Crystal record: Hf2Nb2Si3 (C2/m)

This crystal was modelled from Hf2Nb2C3 (C2/m) by replacing C by Si.

How was it computed?
The geometry is from r2SCAN (VASP, 520 eV cutoff) under symmetry constraints. Values from the machine-learned potential PET-MAD-S 1.6 follow a separate relaxation.

Computing times, on virtual CPUs of a shared Intel Xeon server
Method | k-points | One run
r2SCAN (VASP) | 12×12×7 | 3.1 min on 12 CPUs
PET-MAD-S 1.6 | n/a | under 1 s on 1 CPU
One run is the wall time to compute the 7-atom cell from scratch, at fixed geometry with those k-points, plus any analysis of its bands, orbitals and charges, which differs between methods.

The cell's proportions changed by 30% as it relaxed. The density of states is a broadened average over interpolated bands, and can be 20% or more from the value at the Fermi level itself.

Where are the atoms?
The crystal is monoclinic (C2/m). Its primitive cell in JSON:
{"lattice_angstrom": [[6.5926, -1.8381, 0.2755], [6.5926, 1.8381, 0.2755], [-1.2226, 0.0, 5.0426]], "species": ["Si", "Si", "Si", "Nb", "Nb", "Hf", "Hf"], "fractional": [[0.0, 0.0, 0.0], [0.2382, 0.2382, 0.8469], [0.7618, 0.7618, 0.1531], [0.1604, 0.1604, 0.3425], [0.8396, 0.8396, 0.6575], [0.4179, 0.4179, 0.244], [0.5821, 0.5821, 0.756]]}

What does the calculation predict?
Property | Method and value
Formation energy (eV/atom) | r2SCAN gives −0.457, PET-MAD-S 1.6 gives −0.465
Volume per atom (Å³) | r2SCAN gives 17.64, PET-MAD-S 1.6 gives 17.68
Bulk modulus (GPa) | PET-MAD-S 1.6 gives 143
Density of states at E_F (states/eV per atom) | r2SCAN gives 0.33

It has no band gap in r2SCAN, and the states at the Fermi level are mainly Nb d and Hf d.

What is known of its stability?
At 0 K, PET-MAD-S 1.6 finds no imaginary vibration in a supercell of 56 atoms.